Relaxed structures: NbSiAs

The outermost plane of As on both faces of a (100) film of NbSiAs was replaced by Ga, Ge or Sn. The film has 18 atoms in its cell. They relaxed, at the in-plane lattice that an earlier step gave it.

A (100) film of NbSiAs, about 10 Å thick, relaxed in WC (SIESTA):
18
Lattice="3.4749 0 0 0 7.8746 0 0 0 21.6866" pbc="T T F"
Si 1.737 7.826 6.433
As 0 3.189 6.533
Nb 0 5.895 6.605
Si 0 0.016 8.17
Nb 1.737 2.037 8.224
As 1.737 4.785 8.179
Si 1.737 0.003 9.957
As 0 3.072 9.981
Nb 0 5.875 9.972
Nb 1.737 2 11.714
As 1.737 4.803 11.705
Si 0 7.871 11.73
As 0 3.09 13.507
Nb 0 5.837 13.462
Si 1.737 7.859 13.517
Nb 1.737 1.979 15.081
As 1.737 4.686 15.154
Si 0 0.048 15.253

A (100) film of NbSiAs, about 10 Å thick, with Ga for the outermost As, relaxed in PBEsol (VASP):
18
Lattice="3.4749 0 0 0 7.8746 0 0 0 21.6905" pbc="T T F"
Ga 0 3.21 6.478
Si 1.737 7.873 6.468
Nb 0 5.929 6.621
Si 0 0.011 8.204
As 1.737 4.771 8.192
Nb 1.737 1.98 8.294
As 0 3.077 9.957
Nb 0 5.859 9.995
Si 1.737 7.868 9.971
Si 0 0.007 11.719
Nb 1.737 2.016 11.696
As 1.737 4.797 11.734
Nb 0 5.895 13.397
As 0 3.103 13.499
Si 1.737 7.863 13.486
Nb 1.737 1.945 15.07
Si 0 0.002 15.222
Ga 1.737 4.664 15.213

A (100) film of NbSiAs, about 10 Å thick, with Ga for the outermost As, relaxed in WC (SIESTA):
18
Lattice="3.4749 0 0 0 7.8746 0 0 0 21.6905" pbc="T T F"
Si 1.737 0.033 6.422
Ga 0 3.211 6.425
Nb 0 5.952 6.569
As 1.737 4.782 8.145
Si 0 0.02 8.183
Nb 1.737 1.991 8.275
Si 1.737 0.002 9.965
As 0 3.071 9.961
Nb 0 5.86 9.976
Nb 1.737 2.014 11.714
As 1.737 4.804 11.73
Si 0 7.872 11.726
Nb 0 5.884 13.415
As 0 3.093 13.545
Si 1.737 7.854 13.508
Nb 1.737 1.923 15.121
Ga 1.737 4.664 15.266
Si 0 7.842 15.269

A (100) film of NbSiAs, about 10 Å thick, with Ge for the outermost As, relaxed in WC (SIESTA):
18
Lattice="3.4749 0 0 0 7.8746 0 0 0 21.6905" pbc="T T F"
Si 1.737 0.036 6.441
Ge 0 3.29 6.509
Nb 0 5.974 6.544
As 1.737 4.791 8.112
Si 0 0.037 8.181
Nb 1.737 2.031 8.27
Si 1.737 0.009 9.964
As 0 3.08 9.987
Nb 0 5.872 9.964
Nb 1.737 2.003 11.726
As 1.737 4.795 11.703
Si 0 7.866 11.727
Nb 0 5.843 13.421
Si 1.737 7.838 13.51
As 0 3.084 13.579
Nb 1.737 1.9 15.147
Ge 1.737 4.584 15.182
Si 0 7.839 15.25

A (100) film of NbSiAs, about 10 Å thick, with Sn for the outermost As, relaxed in WC (SIESTA):
18
Lattice="3.4749 0 0 0 7.8746 0 0 0 21.6905" pbc="T T F"
Sn 0 3.171 6.226
Si 1.737 0.083 6.454
Nb 0 6.048 6.523
As 1.737 4.813 8.066
Si 0 0.057 8.199
Nb 1.737 2.027 8.32
Si 1.737 0.005 9.971
As 0 3.086 9.999
Nb 0 5.866 9.951
Nb 1.737 2.008 11.74
As 1.737 4.789 11.691
Si 0 7.87 11.719
Nb 0 5.848 13.371
Si 1.737 7.817 13.491
As 0 3.062 13.625
Nb 1.737 1.827 15.167
Si 0 7.792 15.237
Sn 1.737 4.703 15.465
